Relaxed structures: ZrHgSe2

In ZrHgSe2, every Zr atom was replaced by Ti or Sn. Each began in the structure of ZrHgSe2, and the atoms and the lattice relaxed within its symmetry.

ZrHgSe2 (R3m), relaxed in r2SCAN (VASP):
{"group": "R3m", "cell": {"a": 3.784, "c": 28.01}, "sites": [["Hg", "3a", 0, 0, 0.9764], ["Se", "3a", 0, 0, 0.1964], ["Se", "3a", 0, 0, 0.417], ["Zr", "3a", 0, 0, 0.8067]]}

ZrHgSe2 (R3m), relaxed in r2SCANh (our DFT code):
{"group": "R3m", "cell": {"a": 3.78, "c": 28.21}, "sites": [["Hg", "3a", 0, 0, 0.9763], ["Se", "3a", 0, 0, 0.1958], ["Se", "3a", 0, 0, 0.4176], ["Zr", "3a", 0, 0, 0.8067]]}

TiHgSe2 (R3m), relaxed in r2SCAN (VASP):
{"group": "R3m", "cell": {"a": 3.543, "c": 27.779}, "sites": [["Hg", "3a", 0, 0, 0.9763], ["Se", "3a", 0, 0, 0.1952], ["Se", "3a", 0, 0, 0.4184], ["Ti", "3a", 0, 0, 0.8067]]}

SnHgSe2 (R3m), unstable to distortion according to a learned potential, relaxed in PBEsol (our DFT code):
{"group": "R3m", "cell": {"a": 3.98, "c": 21.393}, "sites": [["Hg", "3a", 0, 0, 0.9899], ["Se", "3a", 0, 0, 0.5715], ["Se", "3a", 0, 0, 0.7453], ["Sn", "3a", 0, 0, 0.1599]]}

TiHgSe2 (R3m), held on the lattice of ZrHgSe2, relaxed in PBEsol (our DFT code):
{"group": "R3m", "cell": {"a": 3.692, "c": 26.4}, "sites": [["Hg", "3a", 0, 0, 0.9775], ["Se", "3a", 0, 0, 0.1951], ["Se", "3a", 0, 0, 0.4176], ["Ti", "3a", 0, 0, 0.8063]]}

TiHgSe2 (R3m), held on the lattice of ZrHgSe2, relaxed in r2SCAN (VASP):
{"group": "R3m", "cell": {"a": 3.784, "c": 28.0}, "sites": [["Hg", "3a", 0, 0, 0.9886], ["Se", "3a", 0, 0, 0.5438], ["Se", "3a", 0, 0, 0.7748], ["Ti", "3a", 0, 0, 0.1594]]}
